Relaxed structures: SnNS3

In SnNS3, every Sn atom was replaced by Ge or Pb. Each began in the structure of SnNS3, and the atoms and the lattice relaxed within its symmetry.

GeNS3 (R-3), relaxed in rev-vdW-DF2 (VASP):
{"group": "R-3", "cell": {"a": 5.627, "c": 19.438}, "sites": [["Ge", "6c", 0, 0, 0.1775], ["N", "6c", 0, 0, 0.4179], ["S", "18f", 0.0097, 0.3919, 0.2596]]}

PbNS3 (R-3), unstable to distortion according to a learned potential, relaxed in rev-vdW-DF2 (VASP):
{"group": "R-3", "cell": {"a": 6.178, "c": 18.569}, "sites": [["N", "6c", 0, 0, 0.4246], ["Pb", "6c", 0, 0, 0.218], ["S", "18f", 0.0182, 0.474, 0.2518]]}

GeNS3 (R-3), held on the lattice of SnNS3, relaxed in r2SCAN+rVV10 (VASP):
{"group": "R-3", "cell": {"a": 5.662, "c": 21.576}, "sites": [["Ge", "6c", 0, 0, 0.168], ["N", "6c", 0, 0, 0.4257], ["S", "18f", 0.0176, 0.6309, 0.2499]]}

GeNS3 (R-3), held on the lattice of SnNS3, relaxed in rev-vdW-DF2 (VASP):
{"group": "R-3", "cell": {"a": 5.748, "c": 20.842}, "sites": [["Ge", "6c", 0, 0, 0.1755], ["N", "6c", 0, 0, 0.4209], ["S", "18f", 0.0135, 0.3988, 0.2538]]}
